Relaxed structures: YAlO3

In YAlO3, every Al atom was replaced by Sc, Ti or Fe. Each began in the structure of YAlO3, and the atoms and the lattice relaxed within its symmetry.

YFeO3 (Pm-3m), spin-polarized, unstable to distortion according to a learned potential, relaxed in PBE (GPAW):
{"group": "Pm-3m", "cell": {"a": 3.782}, "sites": [["Fe", "1a", 0, 0, 0], ["O", "3d", 0, 0, 0.5], ["Y", "1b", 0.5, 0.5, 0.5]]}

YTiO3 (Pm-3m), held on the lattice of YAlO3, spin-polarized, relaxed in PBE (GPAW):
{"group": "Pm-3m", "cell": {"a": 3.718}, "sites": [["O", "3d", 0, 0, 0.5], ["Ti", "1a", 0, 0, 0], ["Y", "1b", 0.5, 0.5, 0.5]]}
